BaPd2Al (P63/mmc)

The starting structure is a calculated one from the Alexandria database (agm002250235).

How was it computed?
Our DFT code relaxed the cell in r2SCAN, with our DFT code's soft PAW datasets, plane waves to 500 eV, Gaussian smearing of 0.1 eV. A copy was also relaxed with PBEsol (our DFT code).

Computing times, on virtual CPUs of a shared AMD EPYC server
Method | k-points | One run
r2SCAN (our DFT code) | 10×10×4 | 72 s on 1 CPU
PBEsol (our DFT code) | 10×10×4 | 39 s on 1 CPU
mBEEF (VASP) | 10×10×4 | not given
SCAN (VASP) | 10×10×4 | not given
HSE06 (our DFT code) | 8×8×3 | 50 s on 6 CPUs
One run is the wall time to compute the 8-atom cell from scratch, at fixed geometry with those k-points, plus any analysis of its bands, orbitals and charges, which differs between methods.

The resistivity is only the part that phonons cause in a perfect, ordered crystal, by the Boltzmann equation with harmonic phonons and no thermal expansion. In tests, half of 74 compounds measured 1.1 to 2 times r2SCAN's value, or 1.2 to 2.1 times PBEsol's, in part from their defects. A quarter measured more, carbides often several times as much, and a few about a third less than was computed. The mean over directions is the inverse of the mean conductivity, and is near a polycrystal's value.

Where are the atoms?
The crystal is hexagonal (P63/mmc). Its primitive cell in extended XYZ format, in Å:
8
Lattice="4.3997 0 0 -2.1998 3.8102 0 0 0 11.3882" pbc="T T T"
Al 0 0 0
Al 0 0 5.694
Pd 0 2.54 6.209
Pd 2.2 1.27 5.179
Pd 2.2 1.27 0.515
Pd 0 2.54 10.873
Ba 0 2.54 2.847
Ba 2.2 1.27 8.541

What is known of its stability?
At 0 K, r2SCAN finds no imaginary vibration in a supercell of 256 atoms.

What does the calculation predict?
Formation energy (eV/atom): r2SCAN gives −0.745, PBEsol gives −0.689
Volume per atom (Å³): r2SCAN gives 23.86, PBEsol gives 23.05
Resistivity from phonons at 300 K (mean over directions), in μΩ cm: r2SCAN gives 22.0, PBEsol gives 24.2
Bulk modulus (GPa): PBEsol gives 59

It has no band gap in r2SCAN. It has none in HSE06 either.